Computed properties of MoV2Te4 (C2/m)

This crystal was derived from TiV2Te4 (C2/m) by replacing Ti by Mo.

We optimised the atoms and lattice with plane-wave PBEsol in VASP, keeping the symmetry. For comparison we relaxed it with the machine-learned potential PET-OMat-S.

Computing times, on virtual CPUs of a shared Intel Xeon server
Method | k-points | One run
PBEsol (VASP) | 10×7×10 | not given
r2SCAN (VASP) | 10×7×10 | not given
PET-OMat-S | n/a | under 1 s on 1 CPU
PBEsol+DMFT (w2dynamics) | 8×8×8 | 18 min on 8 CPUs
One run is the wall time to compute the 7-atom cell from scratch, at fixed geometry with those k-points, plus any analysis of its bands, orbitals and charges, which differs between methods. DMFT's k-points and times are for primitive cells, which can have fewer atoms, and one run covers its bands and all the iterations of its loop.

A machine-learned potential finds that this structure, once disturbed, distorts and gains at least 17 meV per atom. The spins were started parallel, and another order may lie lower.

data_MoV2Te4
_symmetry_space_group_name_H-M 'C2/m'
_symmetry_Int_Tables_number 12
_cell_length_a 13.095
_cell_length_b 4.09
_cell_length_c 6.934
_cell_angle_alpha 90
_cell_angle_beta 121.97
_cell_angle_gamma 90
loop_
_atom_site_label
_atom_site_fract_x
_atom_site_fract_y
_atom_site_fract_z
Mo1 0 0 0
V1 0.2403 0 0.2632
Te1 0.1169 0 0.4689
Te2 0.3705 0 0.0456

Property | Method and value
Formation energy (eV/atom) | PET-OMat-S gives −0.172
Volume per atom (Å³) | PET-OMat-S gives 23.90
Bulk modulus (GPa) | PET-OMat-S gives 53

Dynamical mean-field theory (PBEsol+DMFT in w2dynamics; U = 3.2 eV and J = 0.53 eV on Mo d; U = 4.9 eV and J = 0.64 eV on V d; a static U of 2 eV on Te p) describes the paramagnet at 600 K. Such results depend on U and J, and some true Mott insulators stay metals. The paramagnet is a bad metal, in which d electrons of V scatter too strongly to form quasiparticles, so it has no mass enhancement. It has unscreened d moments of up to 2.0 μB.

At 0 K, PET-OMat-S finds it unstable, with imaginary vibration in a supercell of 14 atoms (down to 38i cm⁻¹).